Relaxed structures: InAl3P2As2

Films of InAl3P2As2 with (11-20) faces were cut to different thicknesses. Each has the bulk's composition, and bare surfaces. The in-plane lattice was held at the bulk's, and all atoms relaxed.

InAl3P2As2 (R3m), relaxed in HSE06:
{"group": "R3m", "cell": {"a": 4.02, "c": 39.371}, "sites": [["Al", "3a", 0, 0, 0.2489], ["Al", "3a", 0, 0, 0.5034], ["Al", "3a", 0, 0, 0.9988], ["As", "3a", 0, 0, 0.3113], ["As", "3a", 0, 0, 0.8161], ["In", "3a", 0, 0, 0.7492], ["P", "3a", 0, 0, 0.0586], ["P", "3a", 0, 0, 0.5637]]}

The (11-20) surface of InAl3P2As2 (R3m), 4.0 Å film, relaxed in HSE06:
16
Lattice="13.3316 0.0037 0 -1.214 6.8558 0 0 0 15.007" pbc="T T F"
As 5.481 1.89 6.246
P 1.567 3.665 6.194
As 11.407 5.419 6.279
P 9.031 0.227 6.464
In 3.05 1.91 7.2
Al -0.541 3.628 7.177
Al 6.86 0.175 7.282
Al 9.192 5.381 7.257
Al 6.253 3.602 7.725
Al 0.066 0.201 7.83
Al 9.799 1.953 7.75
In 2.443 5.338 7.807
P 8.424 3.655 8.543
As 12.014 1.991 8.728
P 2.174 0.237 8.813
As 4.874 5.317 8.761

The (11-20) surface of InAl3P2As2 (R3m), 4.0 Å film, relaxed in PBEsol:
16
Lattice="13.2962 0.0015 0 -1.2119 6.8441 0 0 0 15.007" pbc="T T F"
As 5.462 1.887 6.231
P 1.56 3.646 6.187
As 11.374 5.392 6.256
P 9.005 0.226 6.442
In 3.047 1.909 7.222
Al -0.539 3.622 7.203
Al 6.842 0.187 7.298
Al 9.17 5.379 7.272
Al 9.776 1.957 7.735
Al 6.236 3.609 7.709
Al 0.067 0.2 7.804
In 2.441 5.331 7.785
P 8.399 3.648 8.565
P 2.166 0.224 8.82
As 11.98 1.97 8.751
As 4.856 5.309 8.776

The (11-20) surface of InAl3P2As2 (R3m), 4.0 Å film, relaxed in r2SCAN:
16
Lattice="13.3302 0.0037 0 -1.2139 6.8553 0 0 0 15.007" pbc="T T F"
P 1.566 3.664 6.187
As 5.48 1.884 6.253
As 11.408 5.425 6.289
P 9.03 0.227 6.47
In 3.049 1.91 7.204
Al -0.54 3.632 7.17
Al 6.858 0.17 7.281
Al 9.192 5.381 7.254
Al 6.251 3.597 7.726
Al 0.067 0.204 7.837
Al 9.799 1.954 7.753
In 2.442 5.338 7.803
P 8.423 3.655 8.537
As 12.015 1.997 8.718
P 2.173 0.237 8.82
As 4.873 5.312 8.754

The (11-20) surface of InAl3P2As2 (R3m), 6.0 Å film, relaxed in HSE06:
24
Lattice="13.3316 0.0037 0 -1.214 6.8558 0 0 0 17.014" pbc="T T F"
P 1.654 3.88 6.19
As 5.626 2.16 6.27
As 11.467 5.594 6.287
P 9.13 0.394 6.438
In 3.069 1.889 6.747
Al 6.874 0.188 6.912
Al -0.553 3.63 6.855
Al 9.158 5.343 6.951
P 2.19 0.272 8.507
Al 9.587 1.529 8.507
As 12.029 1.986 8.507
Al 6.099 3.194 8.507
P 8.451 3.685 8.507
In 2.223 4.922 8.507
As 4.856 5.361 8.507
Al 11.976 6.639 8.507
Al 6.874 0.188 10.102
Al 9.158 5.343 10.063
Al -0.553 3.63 10.159
In 3.069 1.889 10.267
P 9.13 0.394 10.576
As 5.626 2.16 10.744
As 11.467 5.594 10.727
P 1.654 3.88 10.824

The (11-20) surface of InAl3P2As2 (R3m), 6.0 Å film, relaxed in PBEsol:
24
Lattice="13.2962 0.0015 0 -1.2119 6.8441 0 0 0 17.014" pbc="T T F"
P 1.657 3.885 6.181
As 5.613 2.165 6.259
As 11.443 5.594 6.272
P 9.11 0.401 6.423
In 3.063 1.892 6.767
Al 6.854 0.191 6.93
Al -0.549 3.631 6.872
Al 9.137 5.339 6.967
P 2.178 0.26 8.507
Al 9.55 1.508 8.507
As 11.992 1.967 8.507
Al 6.075 3.165 8.507
P 8.425 3.666 8.507
In 2.208 4.895 8.507
As 4.836 5.334 8.507
Al 11.931 6.602 8.507
Al 9.137 5.339 10.047
Al 6.854 0.191 10.084
Al -0.549 3.631 10.142
In 3.063 1.892 10.247
P 9.11 0.401 10.591
As 11.443 5.594 10.742
As 5.613 2.165 10.755
P 1.657 3.885 10.833

The (11-20) surface of InAl3P2As2 (R3m), 6.0 Å film, relaxed in r2SCAN:
24
Lattice="13.3302 0.0037 0 -1.2139 6.8553 0 0 0 17.014" pbc="T T F"
P 1.653 3.879 6.184
As 5.626 2.162 6.272
As 11.464 5.59 6.29
P 9.129 0.394 6.439
In 3.07 1.885 6.744
Al -0.555 3.629 6.847
Al 6.872 0.191 6.906
Al 9.157 5.342 6.945
P 2.188 0.266 8.507
Al 9.59 1.532 8.507
As 12.03 1.99 8.507
Al 6.096 3.2 8.507
P 8.451 3.688 8.507
In 2.227 4.914 8.507
As 4.859 5.367 8.507
Al 11.973 6.641 8.507
Al 6.872 0.191 10.108
Al 9.157 5.342 10.069
Al -0.555 3.629 10.167
In 3.07 1.885 10.27
P 9.129 0.394 10.575
As 5.626 2.162 10.742
As 11.464 5.59 10.724
P 1.653 3.879 10.83

The (11-20) surface of InAl3P2As2 (R3m), 8.0 Å film, relaxed in HSE06:
32
Lattice="13.3316 0.0037 0 -1.214 6.8558 0 0 0 19.0209" pbc="T T F"
P 1.639 3.869 6.133
As 5.639 2.167 6.234
As 11.455 5.586 6.268
P 9.14 0.402 6.474
In 3.103 1.956 6.834
Al -0.535 3.675 6.94
Al 6.899 0.255 7.031
Al 9.19 5.394 7.092
In 2.284 5.011 8.326
Al 9.617 1.602 8.444
Al 6.122 3.284 8.379
Al 12.028 6.73 8.37
P 2.226 0.326 8.529
As 12.05 2.038 8.567
P 8.464 3.732 8.578
As 4.891 5.425 8.571
P 9.071 0.304 10.443
As 5.498 1.998 10.45
P 1.619 3.753 10.492
As 11.443 5.466 10.454
Al 9.01 5.03 10.577
Al 5.515 6.712 10.642
In 2.891 1.583 10.695
Al 12.635 3.302 10.651
Al 9.797 1.966 11.929
Al 6.292 3.683 11.99
Al 0.072 0.247 12.081
In 2.496 5.384 12.187
P 8.533 3.83 12.547
As 12.062 2.158 12.753
As 5.032 5.595 12.787
P 2.246 0.441 12.888

The (11-20) surface of InAl3P2As2 (R3m), 8.0 Å film, relaxed in PBEsol:
32
Lattice="13.2962 0.0015 0 -1.2119 6.8441 0 0 0 19.0209" pbc="T T F"
P 1.64 3.872 6.129
As 5.625 2.168 6.22
As 11.428 5.58 6.251
P 9.12 0.407 6.463
In 3.099 1.965 6.863
Al -0.529 3.68 6.967
Al 6.881 0.263 7.059
Al 9.172 5.393 7.118
In 2.274 4.995 8.329
Al 9.586 1.589 8.446
Al 6.099 3.264 8.375
Al 11.99 6.705 8.363
P 2.218 0.32 8.536
As 12.016 2.024 8.577
P 8.437 3.715 8.585
As 4.873 5.404 8.581
P 9.043 0.293 10.436
As 5.479 1.982 10.44
As 11.41 5.446 10.444
P 1.612 3.742 10.485
Al 8.98 5.011 10.575
Al 5.493 6.686 10.646
In 2.88 1.573 10.692
Al 12.596 3.282 10.658
Al 9.778 1.971 11.903
Al 6.275 3.685 11.962
Al 0.077 0.258 12.053
In 2.493 5.387 12.158
P 8.514 3.829 12.558
As 12.034 2.158 12.77
As 5.019 5.59 12.801
P 2.246 0.45 12.892

The (11-20) surface of InAl3P2As2 (R3m), 8.0 Å film, relaxed in r2SCAN:
32
Lattice="13.3302 0.0037 0 -1.2139 6.8553 0 0 0 19.0209" pbc="T T F"
P 1.639 3.869 6.125
As 5.64 2.169 6.24
As 11.454 5.584 6.276
P 9.138 0.401 6.476
In 3.102 1.954 6.83
Al -0.536 3.672 6.928
Al 6.895 0.253 7.018
Al 9.187 5.389 7.078
In 2.287 5.005 8.324
Al 9.619 1.605 8.444
Al 6.121 3.287 8.383
Al 12.025 6.731 8.375
P 2.225 0.322 8.528
As 12.05 2.042 8.558
P 8.465 3.735 8.573
As 4.894 5.429 8.564
P 9.072 0.307 10.448
As 5.501 2.001 10.457
P 1.618 3.749 10.493
As 11.443 5.469 10.463
Al 12.632 3.304 10.646
Al 9.012 5.032 10.577
Al 5.514 6.714 10.638
In 2.894 1.578 10.697
Al 9.794 1.962 11.943
Al 6.288 3.68 12.003
Al 0.071 0.244 12.093
In 2.495 5.381 12.191
P 8.531 3.829 12.545
As 12.061 2.157 12.745
As 5.033 5.597 12.781
P 2.246 0.442 12.896

The (11-20) surface of InAl3P2As2 (R3m), 10.0 Å film, relaxed in HSE06:
40
Lattice="13.3316 0.0037 0 -1.214 6.8558 0 0 0 21.0279" pbc="T T F"
P 1.653 3.912 6.128
As 5.664 2.215 6.257
As 11.462 5.613 6.288
P 9.164 0.435 6.511
In 3.115 1.989 6.772
Al -0.525 3.694 6.908
Al 6.915 0.283 7.002
Al 9.199 5.411 7.096
P 2.226 0.329 8.432
Al 6.133 3.303 8.431
In 2.292 5.019 8.356
Al 12.023 6.739 8.412
Al 9.623 1.611 8.51
As 12.051 2.046 8.514
As 4.896 5.439 8.51
P 8.472 3.74 8.576
P 9.093 0.356 10.514
In 2.932 1.599 10.514
As 5.544 2.07 10.514
Al 12.664 3.354 10.514
P 1.652 3.789 10.514
Al 9.009 5.058 10.514
As 11.451 5.519 10.514
Al 5.523 6.757 10.514
Al 9.623 1.611 12.518
As 12.051 2.046 12.514
P 8.472 3.74 12.452
As 4.896 5.439 12.518
P 2.226 0.329 12.595
Al 6.133 3.303 12.597
Al 12.023 6.739 12.616
In 2.292 5.019 12.672
Al 9.199 5.411 13.932
Al 6.915 0.283 14.026
Al -0.525 3.694 14.119
In 3.115 1.989 14.256
P 9.164 0.435 14.517
As 11.462 5.613 14.74
As 5.664 2.215 14.771
P 1.653 3.912 14.9

The (11-20) surface of InAl3P2As2 (R3m), 10.0 Å film, relaxed in PBEsol:
40
Lattice="13.2962 0.0015 0 -1.2119 6.8441 0 0 0 21.0279" pbc="T T F"
P 1.656 3.92 6.127
As 5.65 2.218 6.249
As 11.438 5.614 6.277
P 9.145 0.441 6.502
In 3.111 2.001 6.804
Al -0.517 3.701 6.934
Al 6.896 0.292 7.029
Al 9.185 5.413 7.123
P 2.219 0.323 8.439
Al 6.111 3.283 8.43
In 2.28 5.003 8.363
Al 11.985 6.715 8.413
Al 9.591 1.598 8.514
As 12.016 2.032 8.516
As 4.876 5.416 8.513
P 8.446 3.724 8.58
P 9.066 0.348 10.514
In 2.925 1.592 10.514
As 5.529 2.06 10.514
Al 12.625 3.338 10.514
P 1.646 3.777 10.514
Al 8.978 5.041 10.514
As 11.417 5.503 10.514
Al 5.501 6.735 10.514
P 8.446 3.724 12.448
Al 9.591 1.598 12.514
As 12.016 2.032 12.512
As 4.876 5.416 12.514
P 2.219 0.323 12.589
Al 6.111 3.283 12.598
Al 11.985 6.715 12.615
In 2.28 5.003 12.665
Al 9.185 5.413 13.904
Al 6.896 0.292 13.999
Al -0.517 3.701 14.094
In 3.111 2.001 14.224
P 9.145 0.441 14.526
As 5.65 2.218 14.779
As 11.438 5.614 14.751
P 1.656 3.92 14.901

The (11-20) surface of InAl3P2As2 (R3m), 10.0 Å film, relaxed in r2SCAN:
40
Lattice="13.3302 0.0037 0 -1.2139 6.8553 0 0 0 21.0279" pbc="T T F"
P 1.652 3.914 6.121
As 5.666 2.218 6.262
As 11.459 5.609 6.293
P 9.162 0.433 6.511
In 3.116 1.988 6.769
Al -0.526 3.692 6.901
Al 6.912 0.284 6.993
Al 9.196 5.407 7.084
P 2.224 0.326 8.431
Al 6.131 3.305 8.433
In 2.294 5.014 8.354
Al 12.019 6.739 8.413
Al 9.624 1.612 8.508
As 12.051 2.048 8.511
As 4.898 5.443 8.507
P 8.472 3.741 8.574
P 9.093 0.357 10.514
In 2.936 1.595 10.514
As 5.546 2.071 10.514
Al 12.661 3.353 10.514
P 1.65 3.785 10.514
Al 9.01 5.059 10.514
As 11.451 5.519 10.514
Al 5.52 6.759 10.514
Al 9.624 1.612 12.52
As 12.051 2.048 12.516
P 8.472 3.741 12.454
As 4.898 5.443 12.521
P 2.224 0.326 12.597
Al 6.131 3.305 12.595
Al 12.019 6.739 12.615
In 2.294 5.014 12.674
Al 9.196 5.407 13.944
Al 6.912 0.284 14.035
Al -0.526 3.692 14.127
In 3.116 1.988 14.259
P 9.162 0.433 14.517
As 11.459 5.609 14.735
As 5.666 2.218 14.766
P 1.652 3.914 14.907
